Relaxed structures: Cu2ZnGeTe4

In Cu2ZnGeTe4 at 4 GPa, every Zn atom was replaced by Ca, Fe, Cd or Hg. Each began in the structure of Cu2ZnGeTe4, and the atoms and the lattice relaxed at 4 GPa within its symmetry.

Cu2ZnGeTe4 (I-42m), at 4 GPa, relaxed in PBEsol (Quantum ESPRESSO):
{"group": "I-42m", "cell": {"a": 5.877, "c": 11.647}, "sites": [["Cu", "4d", 0, 0.5, 0.25], ["Ge", "2b", 0, 0, 0.5], ["Te", "8i", 0.2494, 0.2494, 0.8668], ["Zn", "2a", 0, 0, 0]]}

Cu2CaGeTe4 (I-42m), at 4 GPa, relaxed in PBEsol (Quantum ESPRESSO):
{"group": "I-42m", "cell": {"a": 7.127, "c": 7.626}, "sites": [["Ca", "2a", 0, 0, 0], ["Cu", "4d", 0, 0.5, 0.25], ["Ge", "2b", 0, 0, 0.5], ["Te", "8i", 0.214, 0.214, 0.3107]]}

Cu2FeGeTe4 (I-42m), at 4 GPa, spin-polarized, relaxed in PBEsol (Quantum ESPRESSO):
{"group": "I-42m", "cell": {"a": 5.836, "c": 11.556}, "sites": [["Cu", "4d", 0, 0.5, 0.25], ["Fe", "2a", 0, 0, 0], ["Ge", "2b", 0, 0, 0.5], ["Te", "8i", 0.2392, 0.2392, 0.8696]]}

Cu2CdGeTe4 (I-42m), at 4 GPa, relaxed in PBEsol (Quantum ESPRESSO):
{"group": "I-42m", "cell": {"a": 6.023, "c": 11.648}, "sites": [["Cd", "2a", 0, 0, 0], ["Cu", "4d", 0, 0.5, 0.25], ["Ge", "2b", 0, 0, 0.5], ["Te", "8i", 0.2377, 0.2377, 0.3613]]}

Cu2HgGeTe4 (I-42m), at 4 GPa, relaxed in PBEsol (Quantum ESPRESSO):
{"group": "I-42m", "cell": {"a": 6.03, "c": 11.634}, "sites": [["Cu", "4d", 0, 0.5, 0.25], ["Ge", "2b", 0, 0, 0.5], ["Hg", "2a", 0, 0, 0], ["Te", "8i", 0.237, 0.237, 0.3607]]}
